Relaxed structures: Hg3ZnTe4

In Hg3ZnTe4, every Te atom was replaced by S or Se. Each began in the structure of Hg3ZnTe4, and the atoms and the lattice relaxed within its symmetry.

Hg3ZnTe4 (Amm2), relaxed in PBEsol+U (Quantum ESPRESSO):
{"group": "Amm2", "cell": {"a": 4.535, "b": 9.091, "c": 12.837}, "sites": [["Hg", "2a", 0, 0, 0.502], ["Hg", "4e", 0.5, 0.2464, 0.7503], ["Te", "2b", 0.5, 0, 0.3743], ["Te", "2b", 0.5, 0, 0.8849], ["Te", "4d", 0, 0.2397, 0.1195], ["Zn", "2a", 0, 0, 0.9993]]}

Hg3ZnS4 (Amm2), relaxed in LDA (CP2K):
{"group": "Amm2", "cell": {"a": 4.007, "b": 8.069, "c": 11.449}, "sites": [["Hg", "2a", 0, 0, 0.5036], ["Hg", "4e", 0.5, 0.2448, 0.7505], ["S", "2b", 0.5, 0, 0.3741], ["S", "2b", 0.5, 0, 0.8889], ["S", "4d", 0, 0.2347, 0.1168], ["Zn", "2a", 0, 0, 0.9989]]}

Hg3ZnSe4 (Amm2), relaxed in PBEsol+U (Quantum ESPRESSO):
{"group": "Amm2", "cell": {"a": 4.243, "b": 8.517, "c": 12.057}, "sites": [["Hg", "2a", 0, 0, 0.5026], ["Hg", "4e", 0.5, 0.2456, 0.7503], ["Se", "2b", 0.5, 0, 0.3743], ["Se", "2b", 0.5, 0, 0.8869], ["Se", "4d", 0, 0.2373, 0.1182], ["Zn", "2a", 0, 0, 0.9992]]}
